Cu3Sn2Sb2 (Cm)

Cu3Sn2Sb2 was derived from Ni3Sn2Sb2 (Cm; itself made from Ni3Sn4 by substitution) by replacing Ni by Cu.

How was it computed?
PBEsol: plane-wave DFT (Quantum ESPRESSO), gave the structure
PET-OMat-S: machine-learned potential, relaxed for itself

Computing times, on virtual CPUs of a shared server
Method | k-points | One run
PBEsol (Quantum ESPRESSO) | 9×9×7 | 5.9 min on 16 CPUs
LAK (VASP) | 9×9×7 | not given
PET-OMat-S | n/a | under 1 s on 1 CPU
One run is the wall time to compute the 7-atom cell from scratch, at fixed geometry with those k-points, plus any analysis of its bands, orbitals and charges, which differs between methods.

The density of states is a broadened average over interpolated bands, and can be 20% or more from the value at the Fermi level itself.

Where are the atoms?
The crystal is monoclinic (Cm). Its primitive cell in POSCAR format:
Cu3Sn2Sb2
1.0
2.1001 -6.2152 0.3724
-2.1001 -6.2152 0.3724
0 1.6087 -5.3836
Cu Sn Sb
3 2 2
Direct
0.9999 0.9999 0.9994
0.2108 0.2108 0.3455
0.7878 0.7878 0.6462
0.5641 0.5641 0.3168
0.8278 0.8278 0.1803
0.4337 0.4337 0.6831
0.176 0.176 0.8288

What does the calculation predict?
Method | Formation energy (eV/atom) | Volume per atom (Å³) | Bulk modulus (GPa) | Density of states at E_F (states/eV per atom)
PBEsol | 0.023 | 19.72 | n/a | 0.38
PET-OMat-S | 0.038 | 20.66 | 68 | n/a

It has no band gap in PBEsol.

What is known of its stability?
At 0 K, PET-OMat-S finds no imaginary vibration in a supercell of 56 atoms. In PBEsol it is unstable against its elements.